Relaxed structures: CdCN2

Biaxial strain was applied to CdCN2 in the (0001) plane. Positive strain is tensile. The atoms and the rest of the lattice relaxed, so that the only stress is the imposed one.

CdCN2 (R-3m), relaxed in vdW-DF3-opt1 (Quantum ESPRESSO):
{"group": "R-3m", "cell": {"a": 3.536, "c": 14.581}, "sites": [["C", "3b", 0, 0, 0.5], ["Cd", "3a", 0, 0, 0], ["N", "6c", 0, 0, 0.4152]]}

CdCN2 (R-3m), relaxed in vdW-DF-cx (SIESTA):
{"group": "R-3m", "cell": {"a": 3.535, "c": 14.676}, "sites": [["C", "3b", 0, 0, 0.5], ["Cd", "3a", 0, 0, 0], ["N", "6c", 0, 0, 0.4142]]}

CdCN2 (R-3m), -0.8% biaxial strain in the (0001) plane, relaxed in HSE06 (VASP):
{"group": "R-3m", "cell": {"a": 3.549, "c": 14.596}, "sites": [["C", "3b", 0, 0, 0.5], ["Cd", "3a", 0, 0, 0], ["N", "6c", 0, 0, 0.4161]]}

CdCN2 (R-3m), -0.8% biaxial strain in the (0001) plane, relaxed in PBEsol (VASP):
{"group": "R-3m", "cell": {"a": 3.507, "c": 14.606}, "sites": [["C", "3b", 0, 0, 0.5], ["Cd", "3a", 0, 0, 0], ["N", "6c", 0, 0, 0.4155]]}

CdCN2 (R-3m), -0.8% biaxial strain in the (0001) plane, relaxed in r2SCAN (VASP):
{"group": "R-3m", "cell": {"a": 3.528, "c": 14.655}, "sites": [["C", "3b", 0, 0, 0.5], ["Cd", "3a", 0, 0, 0], ["N", "6c", 0, 0, 0.4161]]}

CdCN2 (R-3m), -0.8% biaxial strain in the (0001) plane, relaxed in vdW-DF3-opt1 (Quantum ESPRESSO):
{"group": "R-3m", "cell": {"a": 3.508, "c": 14.654}, "sites": [["C", "3b", 0, 0, 0.5], ["Cd", "3a", 0, 0, 0], ["N", "6c", 0, 0, 0.4156]]}

CdCN2 (R-3m), -0.8% biaxial strain in the (0001) plane, relaxed in vdW-DF-cx (SIESTA):
{"group": "R-3m", "cell": {"a": 3.506, "c": 14.747}, "sites": [["C", "3b", 0, 0, 0.5], ["Cd", "3a", 0, 0, 0], ["N", "6c", 0, 0, 0.4147]]}

CdCN2 (R-3m), -1.6% biaxial strain in the (0001) plane, relaxed in HSE06 (VASP):
{"group": "R-3m", "cell": {"a": 3.52, "c": 14.666}, "sites": [["C", "3b", 0, 0, 0.5], ["Cd", "3a", 0, 0, 0], ["N", "6c", 0, 0, 0.4165]]}

CdCN2 (R-3m), -1.6% biaxial strain in the (0001) plane, relaxed in PBEsol (VASP):
{"group": "R-3m", "cell": {"a": 3.479, "c": 14.679}, "sites": [["C", "3b", 0, 0, 0.5], ["Cd", "3a", 0, 0, 0], ["N", "6c", 0, 0, 0.4159]]}

CdCN2 (R-3m), -1.6% biaxial strain in the (0001) plane, relaxed in r2SCAN (VASP):
{"group": "R-3m", "cell": {"a": 3.499, "c": 14.727}, "sites": [["C", "3b", 0, 0, 0.5], ["Cd", "3a", 0, 0, 0], ["N", "6c", 0, 0, 0.4165]]}

CdCN2 (R-3m), -1.6% biaxial strain in the (0001) plane, relaxed in vdW-DF3-opt1 (Quantum ESPRESSO):
{"group": "R-3m", "cell": {"a": 3.48, "c": 14.728}, "sites": [["C", "3b", 0, 0, 0.5], ["Cd", "3a", 0, 0, 0], ["N", "6c", 0, 0, 0.4161]]}

CdCN2 (R-3m), -1.6% biaxial strain in the (0001) plane, relaxed in vdW-DF-cx (SIESTA):
{"group": "R-3m", "cell": {"a": 3.478, "c": 14.819}, "sites": [["C", "3b", 0, 0, 0.5], ["Cd", "3a", 0, 0, 0], ["N", "6c", 0, 0, 0.4152]]}

CdCN2 (R-3m), -2.4% biaxial strain in the (0001) plane, relaxed in HSE06 (VASP):
{"group": "R-3m", "cell": {"a": 3.492, "c": 14.736}, "sites": [["C", "3b", 0, 0, 0.5], ["Cd", "3a", 0, 0, 0], ["N", "6c", 0, 0, 0.4169]]}

CdCN2 (R-3m), -2.4% biaxial strain in the (0001) plane, relaxed in PBEsol (VASP):
{"group": "R-3m", "cell": {"a": 3.45, "c": 14.754}, "sites": [["C", "3b", 0, 0, 0.5], ["Cd", "3a", 0, 0, 0], ["N", "6c", 0, 0, 0.4164]]}

CdCN2 (R-3m), -2.4% biaxial strain in the (0001) plane, relaxed in r2SCAN (VASP):
{"group": "R-3m", "cell": {"a": 3.471, "c": 14.8}, "sites": [["C", "3b", 0, 0, 0.5], ["Cd", "3a", 0, 0, 0], ["N", "6c", 0, 0, 0.417]]}

CdCN2 (R-3m), -2.4% biaxial strain in the (0001) plane, relaxed in vdW-DF3-opt1 (Quantum ESPRESSO):
{"group": "R-3m", "cell": {"a": 3.451, "c": 14.802}, "sites": [["C", "3b", 0, 0, 0.5], ["Cd", "3a", 0, 0, 0], ["N", "6c", 0, 0, 0.4165]]}

CdCN2 (R-3m), -2.4% biaxial strain in the (0001) plane, relaxed in vdW-DF-cx (SIESTA):
{"group": "R-3m", "cell": {"a": 3.45, "c": 14.891}, "sites": [["C", "3b", 0, 0, 0.5], ["Cd", "3a", 0, 0, 0], ["N", "6c", 0, 0, 0.4156]]}

CdCN2 (R-3m), -2.4% biaxial strain in the (0001) plane, other dimensions held, relaxed in HSE06 (VASP):
{"group": "R-3m", "cell": {"a": 3.492, "c": 14.528}, "sites": [["C", "3b", 0, 0, 0.5], ["Cd", "3a", 0, 0, 0], ["N", "6c", 0, 0, 0.4159]]}

CdCN2 (R-3m), -2.4% biaxial strain in the (0001) plane, other dimensions held, relaxed in PBEsol (VASP):
{"group": "R-3m", "cell": {"a": 3.45, "c": 14.533}, "sites": [["C", "3b", 0, 0, 0.5], ["Cd", "3a", 0, 0, 0], ["N", "6c", 0, 0, 0.4153]]}

CdCN2 (R-3m), -2.4% biaxial strain in the (0001) plane, other dimensions held, relaxed in r2SCAN (VASP):
{"group": "R-3m", "cell": {"a": 3.471, "c": 14.584}, "sites": [["C", "3b", 0, 0, 0.5], ["Cd", "3a", 0, 0, 0], ["N", "6c", 0, 0, 0.4159]]}

CdCN2 (R-3m), -2.4% biaxial strain in the (0001) plane, other dimensions held, relaxed in vdW-DF3-opt1 (Quantum ESPRESSO):
{"group": "R-3m", "cell": {"a": 3.451, "c": 14.581}, "sites": [["C", "3b", 0, 0, 0.5], ["Cd", "3a", 0, 0, 0], ["N", "6c", 0, 0, 0.4154]]}

CdCN2 (R-3m), -2.4% biaxial strain in the (0001) plane, other dimensions held, relaxed in vdW-DF-cx (SIESTA):
{"group": "R-3m", "cell": {"a": 3.45, "c": 14.675}, "sites": [["C", "3b", 0, 0, 0.5], ["Cd", "3a", 0, 0, 0], ["N", "6c", 0, 0, 0.4146]]}
